Relaxed structures: HfPdSi

The amount of Ta in HfPdSi was varied, by putting it in place of one Hf atom in cells of 24 and 12 atoms. In each cell the atoms and the lattice relaxed.

Ta substituting for Hf in HfPdSi (Pnma), 12.5% Ta, relaxed in PBE (VASP):
24
Lattice="-6.5708 3.878 0.0091 6.5708 3.878 -0.0091 0.0107 3.878 -7.5865" pbc="T T T"
Pd -2.319 8.726 -7.089
Pd 4.229 8.726 -7.131
Si 1.709 4.848 -6.677
Si 1.71 8.726 -6.624
Hf -0.184 6.793 -6.239
Hf -0.184 10.658 -6.239
Hf -3.463 6.801 -5.133
Hf 3.107 6.772 -5.142
Si -1.589 4.848 -4.745
Si -1.574 8.726 -4.673
Pd 0.948 4.848 -4.287
Pd 0.97 8.726 -4.238
Pd -0.928 2.923 -3.329
Pd -0.928 6.772 -3.329
Si 1.612 2.941 -2.837
Si 1.612 6.754 -2.837
Ta 3.476 4.848 -2.464
Hf -3.088 4.848 -2.425
Hf 0.171 0.97 -1.38
Hf 0.199 4.848 -1.354
Si -1.728 2.893 -0.968
Si -1.728 6.802 -0.968
Pd -4.236 2.9 -0.461
Pd 2.335 2.917 -0.47

Ta substituting for Hf in HfPdSi (Pnma), 25% Ta, relaxed in PBE (VASP):
12
Lattice="0 -3.8679 0 -6.5442 0 0.0155 0.018 0 -7.5677" pbc="T T T"
Pd -2.307 -2.901 -7.079
Si -4.83 -2.901 -6.621
Hf -0.185 -0.967 -6.235
Hf -3.443 -0.967 -5.097
Si -1.57 -2.901 -4.675
Pd -5.575 -2.901 -4.235
Pd -0.909 -0.967 -3.326
Si -4.913 -0.967 -2.803
Ta -3.067 -2.901 -2.447
Hf -6.361 -2.901 -1.353
Si -1.758 -0.967 -0.989
Pd -4.238 -0.967 -0.453
